Crystal record: La2PSe (R-3m)

This crystal was modelled from La2AsSe (R-3m) by replacing As by P.

How was it computed?
We optimised the atoms and lattice with plane-wave r2SCAN, keeping the symmetry. For comparison we relaxed it with PBEsol.

Computing times, on virtual CPUs of a shared AMD EPYC server
Method | k-points | One run
r2SCAN | 11×11×11 | 46 s on 1 CPU
PBEsol | 11×11×11 | 39 s on 1 CPU
r2SCAN+D3(BJ)-ATM | 11×11×11 | 35 s on 1 CPU
HSE06 | 9×9×9 | 40 s on 8 CPUs
One run is the wall time to compute the 4-atom cell from scratch, at fixed geometry with those k-points, plus any analysis of its bands, orbitals and charges, which differs between methods.

The formation energy's elemental references include orthorhombic P. The plasma energy is the unscreened one, from the bands' slopes on the Fermi surface, which was sampled on a fine grid of its own, and not on the k-mesh. It is not the plasmon's energy, which is shifted by transitions between bands. Among metals that have been measured, Drude fits to optical data mostly come within 10% of such values for simple and noble metals. They are up to about 40% lower for transition metals and their compounds, and lower still for strongly correlated ones. The mean over directions is a root mean square. The resistivity is only the part that phonons cause in a perfect, ordered crystal, by the Boltzmann equation with harmonic phonons and no thermal expansion. In tests, half of 74 compounds measured 1.1 to 2 times r2SCAN's value, or 1.2 to 2.1 times PBEsol's, in part from their defects. A quarter measured more, carbides often several times as much, and a few about a third less than was computed. The mean over directions is the inverse of the mean conductivity, and is near a polycrystal's value.

What does the calculation predict?
Property | Method and value
Formation energy (eV/atom) | r2SCAN gives −2.126, PBEsol gives −1.870
Volume per atom (Å³) | r2SCAN gives 28.20, PBEsol gives 27.02
Resistivity from phonons at 300 K (mean over directions), in μΩ cm | r2SCAN gives 21.2, PBEsol gives 18.8
Drude plasma energy (mean over directions), in eV | r2SCAN gives 3.99, PBEsol gives 4.10

It has no band gap in r2SCAN, and the states at the Fermi level are mainly La d. It has none in HSE06 either.

What is known of its stability?
At 0 K, r2SCAN finds no imaginary vibration in a supercell of 256 atoms.

Where are the atoms?
Trigonal, R-3m (No. 166, hexagonal axes), with a = 4.286 Å, c = 21.271 Å
P 3a (0, 0, 0)
Se 3b (0, 0, 1/2)
La 6c (0, 0, 0.2555)